Tetragonal Sc2MgSi2 from first principles

This crystal was built from Sc2AlSi2 (P4/mbm) by replacing Al by Mg.

Our DFT code relaxed the cell in r2SCAN, with our DFT code's soft PAW datasets, plane waves to 500 eV, Gaussian smearing of 0.1 eV. A copy was also relaxed with PBEsol (our DFT code).

Computing times, on virtual CPUs of a shared AMD EPYC server
Method | k-points | One run
r2SCAN (our DFT code) | 5×5×8 | 27 s on 1 CPU
PBEsol (our DFT code) | 5×5×8 | 19 s on 1 CPU
r2SCAN+rVV10 (VASP) | 5×5×8 | not given
HSE06 (our DFT code) | 5×5×8 | 53 s on 4 CPUs
HSEsol (our DFT code) | 5×5×8 | 52 s on 4 CPUs
One run is the wall time to compute the 10-atom cell from scratch, at fixed geometry with those k-points, plus any analysis of its bands, orbitals and charges, which differs between methods.

The resistivity is only the part that phonons cause in a perfect, ordered crystal, by the Boltzmann equation with harmonic phonons and no thermal expansion. In tests, half of 74 compounds measured 1.1 to 2 times r2SCAN's value, or 1.2 to 2.1 times PBEsol's, in part from their defects. A quarter measured more, carbides often several times as much, and a few about a third less than was computed. The mean over directions is the inverse of the mean conductivity, and is near a polycrystal's value.

Property | r2SCAN | PBEsol
Formation energy (eV/atom) | −0.723 | −0.722
Volume per atom (Å³) | 18.63 | 18.17
Resistivity from phonons at 300 K (mean over directions), in μΩ cm | 29.3 | 37.3
Bulk modulus (GPa) | n/a | 91

It has no band gap in r2SCAN, and the states at the Fermi level are mainly Sc d and Si p. It has none in HSE06 or HSEsol either.

At 0 K, r2SCAN finds no imaginary vibration in a supercell of 120 atoms.

{"space_group": "P4/mbm (No. 127)", "abc_angstrom": [6.887, 6.887, 3.929], "angles": [90, 90, 90], "sites": [["Mg", "2b", 0, 0, 0.5], ["Si", "4h", 0.1204, 0.3796, 0.5], ["Sc", "4g", 0.3227, 0.1773, 0]]}